Relaxed structures from a DFT study of As on Mg's site in MgO (Fm-3m)

They can include metastable forms, forms that only their symmetry keeps from distorting, and reference structures, such as a clean host or a free molecule. Many lattices were held, and may come from another functional.

A supercell with the defect (1 As, 31 Mg and 32 O atoms, charge +1), relaxed in r2SCAN:
64
Lattice="0 8.3859 0 -8.3859 0 0 0 0 8.3859" pbc="T T T"
O -6.253 0 0
Mg -4.193 0 0
O -2.132 0 0
As 0 0 0
Mg -6.258 2.128 0
O -4.193 2.095 0
Mg -2.128 2.128 0
O 0 2.132 0
O -6.291 4.193 0
Mg -4.193 4.193 0
O -2.095 4.193 0
Mg 0 4.193 0
Mg -6.258 6.258 0
O -4.193 6.291 0
Mg -2.128 6.258 0
O 0 6.254 0
Mg -6.258 0 2.128
O -4.193 0 2.095
Mg -2.128 0 2.128
O 0 0 2.132
O -6.298 2.088 2.088
Mg -4.193 2.102 2.102
O -2.088 2.088 2.088
Mg 0 2.128 2.128
Mg -6.284 4.193 2.102
O -4.193 4.193 2.095
Mg -2.102 4.193 2.102
O 0 4.193 2.095
O -6.298 6.298 2.088
Mg -4.193 6.284 2.102
O -2.088 6.298 2.088
Mg 0 6.258 2.128
O -6.291 0 4.193
Mg -4.193 0 4.193
O -2.095 0 4.193
Mg 0 0 4.193
Mg -6.284 2.102 4.193
O -4.193 2.095 4.193
Mg -2.102 2.102 4.193
O 0 2.095 4.193
O -6.291 4.193 4.193
Mg -4.193 4.193 4.193
O -2.095 4.193 4.193
Mg 0 4.193 4.193
Mg -6.284 6.284 4.193
O -4.193 6.291 4.193
Mg -2.102 6.284 4.193
O 0 6.291 4.193
Mg -6.258 0 6.258
O -4.193 0 6.291
Mg -2.128 0 6.258
O 0 0 6.253
O -6.298 2.088 6.298
Mg -4.193 2.102 6.284
O -2.088 2.088 6.298
Mg 0 2.128 6.258
Mg -6.284 4.193 6.284
O -4.193 4.193 6.291
Mg -2.102 4.193 6.284
O 0 4.193 6.291
O -6.298 6.298 6.298
Mg -4.193 6.284 6.284
O -2.088 6.298 6.298
Mg 0 6.258 6.258

A supercell with the defect (1 As, 107 Mg and 108 O atoms, charge +1), relaxed in r2SCAN:
216
Lattice="0 12.5789 0 -12.5789 0 0 0 0 12.5789" pbc="T T T"
O -10.442 0 0
Mg -8.345 0 0
O -6.289 0 0
Mg -4.233 0 0
O -2.137 0 0
As 0 0 0
Mg -10.447 2.131 0
O -8.383 2.096 0
Mg -6.289 2.106 0
O -4.196 2.096 0
Mg -2.131 2.131 0
O 0 2.136 0
O -10.483 4.196 0
Mg -8.377 4.202 0
O -6.289 4.194 0
Mg -4.201 4.201 0
O -2.096 4.196 0
Mg 0 4.233 0
Mg -10.473 6.289 0
O -8.385 6.289 0
Mg -6.289 6.289 0
O -4.194 6.289 0
Mg -2.106 6.289 0
O 0 6.289 0
Mg 0 8.345 0
O -10.483 8.383 0
Mg -8.377 8.378 0
O -6.289 8.385 0
Mg -4.201 8.377 0
O -2.096 8.383 0
Mg -10.448 10.447 0
Mg -2.131 10.447 0
O 0 10.441 0
O -8.383 10.483 0
Mg -6.289 10.473 0
O -4.196 10.483 0
Mg -10.447 0 2.132
O -8.383 0 2.096
Mg -6.289 0 2.106
O -4.196 0 2.096
Mg -2.131 0 2.132
O 0 0 2.137
O -10.491 2.088 2.088
Mg -8.378 2.102 2.102
O -6.289 2.096 2.096
Mg -4.201 2.101 2.102
O -2.088 2.088 2.088
Mg 0 2.131 2.132
Mg -10.477 4.201 2.102
O -8.388 4.191 2.096
Mg -6.289 4.196 2.1
O -4.191 4.191 2.096
Mg -2.101 4.201 2.102
O 0 4.196 2.096
O -10.483 6.289 2.096
Mg -8.383 6.29 2.1
O -6.289 6.29 2.097
Mg -4.196 6.29 2.1
O -2.096 6.289 2.096
Mg 0 6.29 2.106
Mg -10.478 8.378 2.101
O -8.388 8.388 2.095
Mg -6.289 8.383 2.099
O -4.191 8.388 2.095
Mg -2.101 8.378 2.101
O 0 8.383 2.096
Mg 0 10.448 2.131
O -10.491 10.491 2.088
Mg -8.378 10.478 2.101
O -6.289 10.483 2.096
Mg -4.201 10.478 2.101
O -2.088 10.491 2.088
O -10.483 0 4.196
Mg -8.377 0 4.201
O -6.289 0 4.194
Mg -4.201 0 4.201
O -2.096 0 4.196
Mg 0 0 4.234
Mg -10.477 2.102 4.201
O -8.388 2.096 4.191
Mg -6.289 2.1 4.196
O -4.191 2.096 4.191
Mg -2.101 2.102 4.201
O 0 2.096 4.196
O -10.483 4.191 4.191
Mg -8.384 4.195 4.195
O -6.289 4.193 4.193
Mg -4.195 4.195 4.195
O -2.096 4.191 4.191
Mg 0 4.202 4.202
Mg -10.479 6.29 4.196
O -8.386 6.29 4.192
Mg -6.289 6.29 4.195
O -4.193 6.289 4.193
Mg -2.1 6.29 4.196
O 0 6.289 4.194
O -10.483 8.388 4.191
Mg -8.384 8.384 4.195
O -6.289 8.386 4.192
Mg -4.195 8.384 4.195
O -2.096 8.388 4.191
Mg 0 8.378 4.201
Mg -10.478 10.478 4.201
O -8.388 10.484 4.191
Mg -6.289 10.479 4.196
O -4.191 10.483 4.191
Mg -2.101 10.478 4.201
O 0 10.483 4.196
Mg -10.473 0 6.289
O -8.385 0 6.289
Mg -6.289 0 6.289
O -4.194 0 6.289
Mg -2.106 0 6.289
O 0 0 6.289
O -10.483 2.096 6.29
Mg -8.383 2.1 6.29
O -6.289 2.097 6.289
Mg -4.196 2.1 6.29
O -2.096 2.096 6.29
Mg 0 2.106 6.29
Mg -10.479 4.196 6.29
O -8.386 4.193 6.289
Mg -6.289 4.195 6.289
O -4.193 4.193 6.289
Mg -2.1 4.196 6.29
O 0 4.194 6.29
O -10.482 6.289 6.289
Mg -8.384 6.29 6.289
O -6.289 6.289 6.289
Mg -4.195 6.289 6.289
O -2.097 6.289 6.289
Mg 0 6.289 6.289
Mg -10.479 8.383 6.289
O -8.386 8.386 6.289
Mg -6.289 8.384 6.289
O -4.193 8.386 6.289
Mg -2.1 8.383 6.289
O 0 8.385 6.289
O -10.483 10.483 6.289
Mg -8.383 10.479 6.289
O -6.29 10.482 6.289
Mg -4.196 10.479 6.289
O -2.096 10.483 6.289
Mg 0 10.473 6.289
Mg 0 0 8.345
O -10.483 0 8.383
Mg -8.377 0 8.377
O -6.289 0 8.385
Mg -4.201 0 8.377
O -2.096 0 8.383
Mg -10.477 2.101 8.378
O -8.388 2.095 8.388
Mg -6.289 2.099 8.383
O -4.191 2.095 8.388
Mg -2.102 2.101 8.378
O 0 2.096 8.383
O -10.483 4.191 8.388
Mg -8.384 4.195 8.384
O -6.289 4.192 8.386
Mg -4.195 4.195 8.384
O -2.096 4.191 8.388
Mg 0 4.201 8.377
Mg -10.479 6.289 8.383
O -8.386 6.289 8.386
Mg -6.289 6.289 8.384
O -4.193 6.289 8.386
Mg -2.1 6.289 8.383
O 0 6.289 8.385
O -10.483 8.387 8.387
Mg -8.384 8.384 8.384
O -6.289 8.386 8.386
Mg -4.195 8.384 8.384
O -2.096 8.387 8.387
Mg 0 8.377 8.377
Mg -10.478 10.477 8.378
O -8.388 10.483 8.387
Mg -6.289 10.479 8.383
O -4.191 10.483 8.387
Mg -2.101 10.477 8.378
O 0 10.483 8.383
Mg -10.447 0 10.447
Mg -2.131 0 10.448
O 0 0 10.442
Mg 0 2.131 10.447
Mg 0 10.447 10.448
O -8.383 0 10.483
Mg -6.289 0 10.473
O -4.196 0 10.483
O -10.491 2.088 10.491
Mg -8.378 2.101 10.478
O -6.289 2.096 10.483
Mg -4.201 2.101 10.477
O -2.088 2.088 10.491
Mg -10.477 4.201 10.478
O -8.388 4.191 10.483
Mg -6.289 4.196 10.479
O -4.191 4.191 10.483
Mg -2.101 4.201 10.478
O 0 4.196 10.483
O -10.483 6.289 10.483
Mg -8.383 6.289 10.479
O -6.289 6.289 10.482
Mg -4.196 6.289 10.479
O -2.096 6.289 10.483
Mg 0 6.289 10.473
Mg -10.478 8.378 10.477
O -8.388 8.387 10.483
Mg -6.289 8.383 10.479
O -4.191 8.387 10.483
Mg -2.101 8.378 10.477
O 0 8.383 10.483
O -10.491 10.491 10.491
Mg -8.378 10.477 10.477
O -6.289 10.483 10.483
Mg -4.201 10.477 10.477
O -2.088 10.491 10.491

A supercell with the defect (1 As, 31 Mg and 32 O atoms, charge +1), relaxed in HSE06 with r2SCAN's correction to the forces for the k-mesh:
64
Lattice="0 8.3936 0 -8.3936 0 0 0 0 8.3936" pbc="T T T"
O -6.269 0 0
Mg -4.197 0 0
O -2.124 0 0
As 0 0 0
Mg -6.263 2.131 0
O -4.197 2.096 0
Mg -2.13 2.131 0
O 0 2.125 0
O -6.297 4.197 0
Mg -4.197 4.197 0
O -2.096 4.197 0
Mg 0 4.197 0
Mg -6.263 6.263 0
O -4.197 6.297 0
Mg -2.13 6.263 0
O 0 6.269 0
Mg -6.263 0 2.13
O -4.197 0 2.096
Mg -2.13 0 2.13
O 0 0 2.124
O -6.303 2.091 2.09
Mg -4.197 2.104 2.104
O -2.091 2.091 2.09
Mg 0 2.131 2.13
Mg -6.29 4.197 2.104
O -4.197 4.197 2.096
Mg -2.104 4.197 2.104
O 0 4.197 2.096
O -6.303 6.303 2.091
Mg -4.197 6.29 2.104
O -2.09 6.303 2.09
Mg 0 6.263 2.13
O -6.297 0 4.197
Mg -4.197 0 4.197
O -2.096 0 4.197
Mg 0 0 4.197
Mg -6.29 2.104 4.197
O -4.197 2.096 4.197
Mg -2.104 2.104 4.197
O 0 2.096 4.197
O -6.297 4.197 4.197
Mg -4.197 4.197 4.197
O -2.096 4.197 4.197
Mg 0 4.197 4.197
Mg -6.29 6.29 4.197
O -4.197 6.297 4.197
Mg -2.104 6.29 4.197
O 0 6.297 4.197
Mg -6.263 0 6.263
O -4.197 0 6.297
Mg -2.13 0 6.263
O 0 0 6.269
O -6.303 2.09 6.303
Mg -4.197 2.104 6.29
O -2.091 2.091 6.303
Mg 0 2.131 6.263
Mg -6.29 4.197 6.29
O -4.197 4.197 6.297
Mg -2.104 4.197 6.29
O 0 4.197 6.297
O -6.303 6.303 6.303
Mg -4.197 6.29 6.29
O -2.091 6.303 6.303
Mg 0 6.263 6.263

A supercell with the defect (1 As, 31 Mg and 32 O atoms, charge +1), relaxed in PBEsol with r2SCAN's correction to the forces for the k-mesh:
64
Lattice="0 8.4158 0 -8.4158 0 0 0 0 8.4158" pbc="T T T"
O -6.281 0 0
Mg -4.208 0 0
O -2.135 0 0
As 0 0 0
Mg -6.281 2.135 0
O -4.208 2.101 0
Mg -2.135 2.135 0
O 0 2.135 0
O -6.314 4.208 0
Mg -4.208 4.208 0
O -2.101 4.208 0
Mg 0 4.208 0
Mg -6.281 6.281 0
O -4.208 6.314 0
Mg -2.135 6.281 0
O 0 6.281 0
Mg -6.281 0 2.135
O -4.208 0 2.101
Mg -2.135 0 2.135
O 0 0 2.135
O -6.32 2.096 2.096
Mg -4.208 2.109 2.109
O -2.096 2.096 2.096
Mg 0 2.135 2.135
Mg -6.306 4.208 2.109
O -4.208 4.208 2.102
Mg -2.109 4.208 2.109
O 0 4.208 2.101
O -6.32 6.32 2.096
Mg -4.208 6.306 2.109
O -2.096 6.32 2.096
Mg 0 6.281 2.135
O -6.314 0 4.208
Mg -4.208 0 4.208
O -2.101 0 4.208
Mg 0 0 4.208
Mg -6.306 2.109 4.208
O -4.208 2.102 4.208
Mg -2.109 2.109 4.208
O 0 2.101 4.208
O -6.314 4.208 4.208
Mg -4.208 4.208 4.208
O -2.102 4.208 4.208
Mg 0 4.208 4.208
Mg -6.306 6.306 4.208
O -4.208 6.314 4.208
Mg -2.109 6.306 4.208
O 0 6.314 4.208
Mg -6.281 0 6.281
O -4.208 0 6.314
Mg -2.135 0 6.281
O 0 0 6.281
O -6.32 2.096 6.32
Mg -4.208 2.109 6.306
O -2.096 2.096 6.32
Mg 0 2.135 6.281
Mg -6.306 4.208 6.306
O -4.208 4.208 6.314
Mg -2.109 4.208 6.306
O 0 4.208 6.314
O -6.32 6.32 6.32
Mg -4.208 6.306 6.306
O -2.096 6.32 6.32
Mg 0 6.281 6.281
